Trigonal BaSiSb2 from first principles

This crystal was derived from EuSiSb2 (P3m1; itself made from GaN by substitution) by replacing Eu by Ba.

VASP relaxed the cell in PBEsol, with PBE PAW potentials (Si, Sb, Ba_sv), a 500 eV cutoff, Gaussian smearing of 0.1 eV. A copy was also relaxed with the machine-learned potential MACE-MPA-0.

Computing times, on virtual CPUs of a shared server
Method | k-points | One run
PBEsol (VASP) | 11×11×4 | 63 s on 1 CPU
SCAN (VASP) | 11×11×4 | 6.9 min on 1 CPU
MACE-MPA-0 | n/a | under 1 s on 1 CPU
One run is the wall time to compute the 4-atom cell from scratch, at fixed geometry with those k-points, plus any analysis of its bands, orbitals and charges, which differs between methods.

A machine-learned potential finds that this structure, once disturbed, distorts and gains at least 293 meV per atom. The density of states is a broadened average over interpolated bands, and can be 20% or more from the value at the Fermi level itself. The Fermi velocity is from interpolated bands, which at times puts it 10 to 20% too low.

The crystal is trigonal, P3m1 (No. 156), with a = 4.007 Å, c = 9.778 Å. Its sites are Si 1a (0, 0, 0.026); Sb 1b (1/3, 2/3, 0.901), 1a (0, 0, 0.284); Ba 1b (1/3, 2/3, 0.539).

At 0 K, MACE-MPA-0 finds a vibration that is very soft or unstable. In PBEsol it is unstable against its elements.

Property | PBEsol | MACE-MPA-0
Formation energy (eV/atom) | 0.045 | −0.011
Volume per atom (Å³) | 33.99 | 37.16
Density of states at E_F (states/eV per atom) | 0.86 | n/a
Mean Fermi velocity (10⁵ m/s) | 3.4 | n/a

It has no band gap in PBEsol, and the states at the Fermi level are mainly Sb p and Ba d.